Relaxed structures: SnPt4S3Se7

In SnPt4S3Se7, every Sn atom was replaced by Ti or V. Each began in the structure of SnPt4S3Se7, and the atoms and the lattice relaxed within its symmetry.

SnPt4S3Se7 (P3m1), relaxed in r2SCAN+D3(BJ) (VASP):
{"group": "P3m1", "cell": {"a": 3.691, "c": 26.939}, "sites": [["Pt", "1a", 0, 0, 0.1845], ["Pt", "1a", 0, 0, 0.6141], ["Pt", "1a", 0, 0, 0.8129], ["Pt", "1a", 0, 0, 0.9986], ["S", "1b", "1/3", "2/3", 0.0422], ["S", "1b", "1/3", "2/3", 0.2283], ["S", "1b", "1/3", "2/3", 0.8564], ["Se", "1b", "1/3", "2/3", 0.4546], ["Se", "1b", "1/3", "2/3", 0.6628], ["Se", "1c", "2/3", "1/3", 0.1367], ["Se", "1c", "2/3", "1/3", 0.3344], ["Se", "1c", "2/3", "1/3", 0.565], ["Se", "1c", "2/3", "1/3", 0.7647], ["Se", "1c", "2/3", "1/3", 0.9506], ["Sn", "1a", 0, 0, 0.3941]]}

TiPt4S3Se7 (P3m1), relaxed in rev-vdW-DF2 (VASP):
{"group": "P3m1", "cell": {"a": 3.674, "c": 26.019}, "sites": [["Pt", "1a", 0, 0, 0.0013], ["Pt", "1a", 0, 0, 0.191], ["Pt", "1a", 0, 0, 0.6068], ["Pt", "1a", 0, 0, 0.811], ["S", "1b", "1/3", "2/3", 0.0474], ["S", "1b", "1/3", "2/3", 0.2371], ["S", "1b", "1/3", "2/3", 0.8571], ["Se", "1b", "1/3", "2/3", 0.4522], ["Se", "1b", "1/3", "2/3", 0.6587], ["Se", "1c", "2/3", "1/3", 0.1401], ["Se", "1c", "2/3", "1/3", 0.338], ["Se", "1c", "2/3", "1/3", 0.5548], ["Se", "1c", "2/3", "1/3", 0.7596], ["Se", "1c", "2/3", "1/3", 0.9502], ["Ti", "1a", 0, 0, 0.3947]]}

VPt4S3Se7 (P3m1), spin-polarized, relaxed in rev-vdW-DF2 (VASP):
{"group": "P3m1", "cell": {"a": 3.667, "c": 25.743}, "sites": [["Pt", "1a", 0, 0, 0.0022], ["Pt", "1a", 0, 0, 0.1949], ["Pt", "1a", 0, 0, 0.6032], ["Pt", "1a", 0, 0, 0.8095], ["S", "1b", "1/3", "2/3", 0.049], ["S", "1b", "1/3", "2/3", 0.2417], ["S", "1b", "1/3", "2/3", 0.8562], ["Se", "1b", "1/3", "2/3", 0.4505], ["Se", "1b", "1/3", "2/3", 0.6559], ["Se", "1c", "2/3", "1/3", 0.1433], ["Se", "1c", "2/3", "1/3", 0.3403], ["Se", "1c", "2/3", "1/3", 0.5504], ["Se", "1c", "2/3", "1/3", 0.7574], ["Se", "1c", "2/3", "1/3", 0.9504], ["V", "1a", 0, 0, 0.3951]]}
